SmNiSn4 (Cmcm)

The starting structure is that of LuNiGa4 (Cmcm), with Lu replaced by Sm, and Ga replaced by Sn.

Method
VASP relaxed the atoms and the lattice in PBE, with PBE PAW potentials (Ni_pv, Sn_d, Sm_3), a 520 eV cutoff, Gaussian smearing of 0.1 eV and 6×6×4 k-points along the computed cell's own vectors. The spins are collinear and spin–orbit coupling is left out, so no moment has an orbital part. An atom's moment is the part within a sphere round it, so the atoms' moments needn't add up to the cell's.

Computing times, on virtual CPUs of a shared Intel Xeon server
Method | k-points | Work | Runs | Total CPU time
PBE (VASP) | 6×6×4 | 1 cell of 12 atoms, relaxed | 9 | 11 h
A total includes any relaxation, mostly from another method's geometry, and further runs for band edges, spin states, other properties or references, whose cells and meshes can differ.

The atoms moved far, or the cell changed much in shape, as it relaxed. So its bonds may not be those of the starting structure. The 4f electrons of Sm are frozen in the core, as in Sm³⁺, so no computed moment includes theirs. By Hund's rules the free ion has 0.71 μB, from spin and orbit together, and a crystal's field can lower that. The PBE formation energy is against the pure elements, each relaxed by the same method, and has no fitted corrections. In a test on known compounds, such values lay typically 0.05 eV per atom from measured enthalpies, and over 0.18 in one case of ten. It doesn't show whether the crystal is stable against other compounds.

Structure
The crystal is orthorhombic, Cmcm (No. 63), with a = 4.274 Å, b = 20.887 Å, c = 6.486 Å. These and the sites are of the conventional cell, and the computed one has 12 atoms.

Element | Site | Position | Spin moment in PBE, without the 4f electrons of Sm (μB)
Ni | 4c | 0, 0.1975, 3/4 | 0.00
Sn | 4b | 0, 1/2, 0 | 0.00
Sn | 4c | 0, 0.0754, 3/4 | 0.00
Sn | 8f | 0, 0.3052, 0.0021 | 0.00
Sm | 4c | 0, 0.0977, 1/4 | 0.00

Results
Property | Method and value
Net spin moment of the 12-atom cell, without the 4f electrons of Sm | PBE gives 0.00 μB
Formation energy | PBE gives −0.343 eV/atom
Volume | PBE gives 24.12 Å³ per atom

In PBE the state given has no atom with a moment of 0.1 μB or more, and no gap or one of under 0.1 eV. Its spins started with sizes of 1.5 μB on Ni. The crystal was first relaxed from a start with parallel spins, and two other patterns of signs were then tried at that geometry. Both ended with much the same moments as the first. An order that wasn't tried may lie lower. The relaxation kept the symmetry of the atoms and their starting spins. Any distortions of under 0.02 Å were then averaged out.